Relaxed structures: TiTa2AlC2

Shear strain was applied to TiTa2AlC2 between [11-20] and [0001]. The strain is the decrease of the right angle between them, in hundredths of a radian. Only the atoms relaxed in the strained cells.

TiTa2AlC2 (P3m1), +1.12% shear strain between [11-20] and [0001], relaxed in PBEsol (VASP):
12
Lattice="1.5421 0.0086 2.671 1.5421 0.0086 -2.671 0.1048 18.7097 0" pbc="T T T"
Al 1.568 4.665 -2.67
Ti 1.542 2.469 -0.89
Ta 1.591 6.904 -0.89
C 1.602 10.608 -0.89
C 1.643 17.442 -0.89
Ta 3.081 0.051 0
Ti 0.054 9.343 0
Al 0.08 14.01 -0.001
C 1.541 1.375 0.89
C 1.591 8.087 0.89
Ta 1.602 11.8 0.89
Ta 1.643 16.246 0.89

TiTa2AlC2 (P3m1), +2.25% shear strain between [11-20] and [0001], relaxed in PBEsol (VASP):
12
Lattice="1.5421 0.0173 2.671 1.5421 0.0173 -2.671 0.2105 18.7097 0" pbc="T T T"
Al 1.595 4.674 -2.666
Ti 1.542 2.477 -0.89
Ta 1.64 6.913 -0.89
C 1.662 10.617 -0.891
C 1.745 17.45 -0.891
Ta 3.078 0.068 0
Ti 0.109 9.343 0
Al 0.161 14.01 -0.004
C 1.539 1.384 0.89
C 1.641 8.096 0.891
Ta 1.663 11.809 0.89
Ta 1.745 16.254 0.89

TiTa2AlC2 (P3m1), +3.38% shear strain between [11-20] and [0001], relaxed in PBEsol (VASP):
12
Lattice="1.5421 0.0261 2.671 1.5421 0.0261 -2.671 0.3162 18.7097 0" pbc="T T T"
Al 1.622 4.683 -2.66
Ti 1.542 2.485 -0.89
Ta 1.69 6.923 -0.889
C 1.722 10.626 -0.892
C 1.847 17.459 -0.891
Ta 3.076 0.086 -0.001
Ti 0.165 9.343 0
C 1.537 1.392 0.89
C 1.691 8.105 0.892
Ta 1.724 11.817 0.889
Ta 1.847 16.264 0.89
Al 1.783 14.036 2.662
